Trigonal Sn6SiC from first principles

This crystal was derived from Ge6SiC (P3m1; itself made from Ge by substitution) by replacing Ge by Sn.

How was it computed?
The geometry is from r2SCAN (VASP, 520 eV cutoff) under symmetry constraints. Single-point runs followed with the hybrid HSE06 (VASP). Values from PBEsol (VASP) and the machine-learned potential PET-MAD-S 1.6 follow a separate relaxation.

Computing times, on virtual CPUs of a shared Intel Xeon server
Method | k-points | One run
r2SCAN (VASP) | 10×10×3 | not given
r2SCAN (GPAW) | 10×10×3 | 13 min on 8 CPUs
PBEsol (VASP) | 10×10×3 | not given
rSCAN (VASP) | 10×10×3 | not given
mBEEF (VASP) | 10×10×3 | not given
HSE06 (VASP) | 8×8×2 | not given
PET-MAD-S 1.6 | n/a | under 1 s on 1 CPU
One run is the wall time to compute the 8-atom cell from scratch, at fixed geometry with those k-points, plus any analysis of its bands, orbitals and charges, which differs between methods. HSE06 (VASP) takes its exact exchange from every second k-point along each axis.

The formation energy's elemental references include diamond-cubic C. HSE06 tends to make a metal's bands too wide and its moments too large, so a GGA is often nearer to measurement. The density of states is a broadened average over interpolated bands, and can be 20% or more from the value at the Fermi level itself.

What does the calculation predict?
Property | r2SCAN | HSE06 | PBEsol | PET-MAD-S 1.6
Formation energy (eV/atom) | 0.498 | n/a | 0.486 | 0.494
Volume per atom (Å³) | 28.31 | n/a | 27.81 | 28.27
Bulk modulus (GPa) | n/a | n/a | n/a | 50
Density of states at E_F (states/eV per atom) | 0.24 | 0.17 | 0.32 | n/a

It has no band gap in r2SCAN, and the states at the Fermi level are mainly Sn p. It has none in HSE06 either.

What is known of its stability?
At 0 K, PET-MAD-S 1.6 finds no imaginary vibration in a supercell of 32 atoms. In r2SCAN it is unstable against its elements.

Where are the atoms?
The crystal is trigonal (P3m1). Its primitive cell in POSCAR format:
Sn6SiC
1.0
-2.1394 3.7056 0
-2.1394 -3.7056 0
0 0 14.2847
C Si Sn
1 1 6
Direct
0 0 0.905
0 0 0.603
0 0 0.422
0 0 0.0583
0.3333 0.6667 0.339
0.6667 0.3333 0.6636
0.6667 0.3333 0.8657
0.3333 0.6667 0.1434